Relaxed structures: Ge3Si

In Ge3Si, one Ge atom in 24 (site 3 of 3) was replaced by Al, Ga or Pb. All runs used one cell of 32 atoms, in which the atoms and the lattice relaxed.

Ge3Si (Pmma), relaxed in HISS+SOC:
{"group": "Pmma", "cell": {"a": 3.946, "b": 3.946, "c": 11.157}, "sites": [["Ge", "2e", 0.25, 0, 0.4359], ["Ge", "2e", 0.25, 0, 0.9364], ["Ge", "2f", 0.25, 0.5, 0.8087], ["Si", "2f", 0.25, 0.5, 0.3137]]}

Al substituting for Ge (site 3 of 3) in Ge3Si (Pmma), 1 in 24, relaxed in r2SCAN:
{"group": "Fmm2", "cell": {"a": 7.903, "b": 15.913, "c": 22.539}, "sites": [["Al", "4a", 0, 0, 0.7813], ["Ge", "4a", 0, 0, 0.0309], ["Ge", "4a", 0, 0, 0.2805], ["Ge", "4a", 0, 0, 0.531], ["Ge", "8b", 0.25, 0.25, 0.4667], ["Ge", "8c", 0, 0.1244, 0.3445], ["Ge", "8c", 0, 0.1249, 0.8445], ["Ge", "8c", 0, 0.1253, 0.5942], ["Ge", "8c", 0, 0.1259, 0.0932], ["Ge", "8c", 0, 0.2498, 0.2816], ["Ge", "8c", 0, 0.2498, 0.5306], ["Ge", "8d", 0.25, 0, 0.4659], ["Ge", "16e", 0.2481, 0.1251, 0.1587], ["Si", "8b", 0.25, 0.25, 0.2199], ["Si", "8d", 0.248, 0, 0.218], ["Si", "16e", 0.2486, 0.1259, 0.9058]]}

Al substituting for Ge (site 3 of 3) in Ge3Si (Pmma), 1 in 24, relaxed in PBEsol:
{"group": "Fmm2", "cell": {"a": 7.897, "b": 15.906, "c": 22.52}, "sites": [["Al", "4a", 0, 0, 0.7811], ["Ge", "4a", 0, 0, 0.0309], ["Ge", "4a", 0, 0, 0.2804], ["Ge", "4a", 0, 0, 0.5311], ["Ge", "8b", 0.25, 0.25, 0.4666], ["Ge", "8c", 0, 0.1243, 0.3445], ["Ge", "8c", 0, 0.1248, 0.8444], ["Ge", "8c", 0, 0.1253, 0.5943], ["Ge", "8c", 0, 0.1259, 0.0933], ["Ge", "8c", 0, 0.2498, 0.5306], ["Ge", "8c", 0, 0.2498, 0.2817], ["Ge", "8d", 0.2499, 0, 0.4658], ["Ge", "16e", 0.248, 0.1251, 0.1588], ["Si", "8b", 0.25, 0.25, 0.22], ["Si", "8d", 0.248, 0, 0.2181], ["Si", "16e", 0.2486, 0.1259, 0.9057]]}

Al substituting for Ge (site 3 of 3) in Ge3Si (Pmma), 1 in 24, relaxed in HSE06:
{"group": "Fmm2", "cell": {"a": 7.943, "b": 15.905, "c": 22.548}, "sites": [["Al", "4a", 0, 0, 0.7806], ["Ge", "4a", 0, 0, 0.0307], ["Ge", "4a", 0, 0, 0.2795], ["Ge", "4a", 0, 0, 0.5309], ["Ge", "8b", 0.25, 0.25, 0.467], ["Ge", "8c", 0, 0.1242, 0.3445], ["Ge", "8c", 0, 0.1249, 0.8448], ["Ge", "8c", 0, 0.1251, 0.5946], ["Ge", "8c", 0, 0.1258, 0.0936], ["Ge", "8c", 0, 0.2498, 0.5306], ["Ge", "8c", 0, 0.2499, 0.2812], ["Ge", "8d", 0.2499, 0, 0.4661], ["Ge", "16e", 0.2481, 0.1248, 0.1584], ["Si", "8b", 0.25, 0.25, 0.2198], ["Si", "8d", 0.2488, 0, 0.2187], ["Si", "16e", 0.2489, 0.1259, 0.9056]]}

Ga substituting for Ge (site 3 of 3) in Ge3Si (Pmma), 1 in 24, relaxed in r2SCAN:
{"group": "Fmm2", "cell": {"a": 7.892, "b": 15.899, "c": 22.53}, "sites": [["Ga", "4a", 0, 0, 0.781], ["Ge", "4a", 0, 0, 0.031], ["Ge", "4a", 0, 0, 0.2804], ["Ge", "4a", 0, 0, 0.5311], ["Ge", "8b", 0.25, 0.25, 0.4665], ["Ge", "8c", 0, 0.1238, 0.8438], ["Ge", "8c", 0, 0.1245, 0.3444], ["Ge", "8c", 0, 0.1252, 0.5942], ["Ge", "8c", 0, 0.1256, 0.0935], ["Ge", "8c", 0, 0.2499, 0.7815], ["Ge", "8c", 0, 0.2499, 0.5307], ["Ge", "8d", 0.25, 0, 0.4659], ["Ge", "16e", 0.2487, 0.1248, 0.1589], ["Si", "8b", 0.25, 0.25, 0.2198], ["Si", "8d", 0.2491, 0, 0.7188], ["Si", "16e", 0.2485, 0.1257, 0.9056]]}

Ga substituting for Ge (site 3 of 3) in Ge3Si (Pmma), 1 in 24, relaxed in PBEsol:
{"group": "Fmm2", "cell": {"a": 7.883, "b": 15.893, "c": 22.503}, "sites": [["Ga", "4a", 0, 0, 0.7808], ["Ge", "4a", 0, 0, 0.031], ["Ge", "4a", 0, 0, 0.2803], ["Ge", "4a", 0, 0, 0.5312], ["Ge", "8b", 0.25, 0.25, 0.4663], ["Ge", "8c", 0, 0.1235, 0.8436], ["Ge", "8c", 0, 0.1244, 0.3444], ["Ge", "8c", 0, 0.1253, 0.5944], ["Ge", "8c", 0, 0.1257, 0.0936], ["Ge", "8c", 0, 0.2498, 0.5307], ["Ge", "8c", 0, 0.2499, 0.7817], ["Ge", "8d", 0.2499, 0, 0.4657], ["Ge", "16e", 0.2485, 0.1248, 0.1591], ["Si", "8b", 0.25, 0.25, 0.2199], ["Si", "8d", 0.2489, 0, 0.719], ["Si", "16e", 0.2483, 0.1257, 0.9055]]}

Ga substituting for Ge (site 3 of 3) in Ge3Si (Pmma), 1 in 24, relaxed in HSE06:
{"group": "Fmm2", "cell": {"a": 7.935, "b": 15.892, "c": 22.522}, "sites": [["Ga", "4a", 0, 0, 0.7803], ["Ge", "4a", 0, 0, 0.0307], ["Ge", "4a", 0, 0, 0.2796], ["Ge", "4a", 0, 0, 0.5309], ["Ge", "8b", 0.25, 0.25, 0.4668], ["Ge", "8c", 0, 0.1238, 0.8442], ["Ge", "8c", 0, 0.1243, 0.3445], ["Ge", "8c", 0, 0.1251, 0.5946], ["Ge", "8c", 0, 0.1256, 0.0939], ["Ge", "8c", 0, 0.2498, 0.5306], ["Ge", "8c", 0, 0.2498, 0.7812], ["Ge", "8d", 0.2499, 0, 0.4661], ["Ge", "16e", 0.2485, 0.1246, 0.1586], ["Si", "8b", 0.25, 0.25, 0.2197], ["Si", "8d", 0.2492, 0, 0.7194], ["Si", "16e", 0.2487, 0.1257, 0.9055]]}

Pb substituting for Ge (site 3 of 3) in Ge3Si (Pmma), 1 in 24, relaxed in r2SCAN:
{"group": "Fmm2", "cell": {"a": 7.998, "b": 15.962, "c": 22.561}, "sites": [["Ge", "4a", 0, 0, 0.0307], ["Ge", "4a", 0, 0, 0.2801], ["Ge", "4a", 0, 0, 0.5305], ["Ge", "8b", 0.25, 0.25, 0.4681], ["Ge", "8c", 0, 0.1241, 0.3445], ["Ge", "8c", 0, 0.1248, 0.5943], ["Ge", "8c", 0, 0.1265, 0.093], ["Ge", "8c", 0, 0.1337, 0.8494], ["Ge", "8c", 0, 0.248, 0.2805], ["Ge", "8c", 0, 0.2497, 0.5307], ["Ge", "8d", 0.2494, 0, 0.9667], ["Ge", "16e", 0.2473, 0.1262, 0.1569], ["Pb", "4a", 0, 0, 0.7806], ["Si", "8b", 0.25, 0.25, 0.2195], ["Si", "8d", 0.2349, 0, 0.2149], ["Si", "16e", 0.248, 0.1264, 0.4069]]}

Pb substituting for Ge (site 3 of 3) in Ge3Si (Pmma), 1 in 24, relaxed in PBEsol:
{"group": "Fmm2", "cell": {"a": 7.998, "b": 15.951, "c": 22.533}, "sites": [["Ge", "4a", 0, 0, 0.0307], ["Ge", "4a", 0, 0, 0.2801], ["Ge", "4a", 0, 0, 0.5304], ["Ge", "8b", 0.25, 0.25, 0.468], ["Ge", "8c", 0, 0.1241, 0.3445], ["Ge", "8c", 0, 0.1248, 0.5943], ["Ge", "8c", 0, 0.1265, 0.093], ["Ge", "8c", 0, 0.1338, 0.8495], ["Ge", "8c", 0, 0.2481, 0.2804], ["Ge", "8c", 0, 0.2497, 0.5306], ["Ge", "8d", 0.2494, 0, 0.9667], ["Ge", "16e", 0.2473, 0.1262, 0.1569], ["Pb", "4a", 0, 0, 0.7806], ["Si", "8b", 0.25, 0.25, 0.2195], ["Si", "8d", 0.235, 0, 0.215], ["Si", "16e", 0.2477, 0.1263, 0.4069]]}

Pb substituting for Ge (site 3 of 3) in Ge3Si (Pmma), 1 in 24, relaxed in HSE06:
{"group": "Fmm2", "cell": {"a": 8.0, "b": 15.984, "c": 22.617}, "sites": [["Ge", "4a", 0, 0, 0.4695], ["Ge", "4a", 0, 0, 0.7198], ["Ge", "4a", 0, 0, 0.9694], ["Ge", "8b", 0.25, 0.25, 0.0319], ["Ge", "8c", 0, 0.1242, 0.6555], ["Ge", "8c", 0, 0.1248, 0.4057], ["Ge", "8c", 0, 0.1264, 0.907], ["Ge", "8c", 0, 0.1333, 0.1509], ["Ge", "8c", 0, 0.2481, 0.7195], ["Ge", "8c", 0, 0.2497, 0.4693], ["Ge", "8d", 0.2495, 0, 0.0333], ["Ge", "16e", 0.2473, 0.1262, 0.843], ["Pb", "4a", 0, 0, 0.2195], ["Si", "8b", 0.25, 0.25, 0.2805], ["Si", "8d", 0.2353, 0, 0.7849], ["Si", "16e", 0.248, 0.1263, 0.5931]]}

Pb substituting for Ge (site 3 of 3) in Ge3Si (Pmma), 1 in 24, relaxed in HISS+SOC:
{"group": "Fmm2", "cell": {"a": 7.944, "b": 15.877, "c": 22.458}, "sites": [["Ge", "4a", 0, 0, 0.0307], ["Ge", "4a", 0, 0, 0.2802], ["Ge", "4a", 0, 0, 0.5305], ["Ge", "8b", 0.25, 0.25, 0.4682], ["Ge", "8c", 0, 0.1242, 0.3444], ["Ge", "8c", 0, 0.1248, 0.5943], ["Ge", "8c", 0, 0.1263, 0.093], ["Ge", "8c", 0, 0.1331, 0.8489], ["Ge", "8c", 0, 0.2482, 0.2805], ["Ge", "8c", 0, 0.2497, 0.5308], ["Ge", "8d", 0.2495, 0, 0.9668], ["Ge", "16e", 0.2475, 0.1261, 0.1569], ["Pb", "4a", 0, 0, 0.7806], ["Si", "8b", 0.25, 0.25, 0.2194], ["Si", "8d", 0.2361, 0, 0.2152], ["Si", "16e", 0.2481, 0.1263, 0.4069]]}
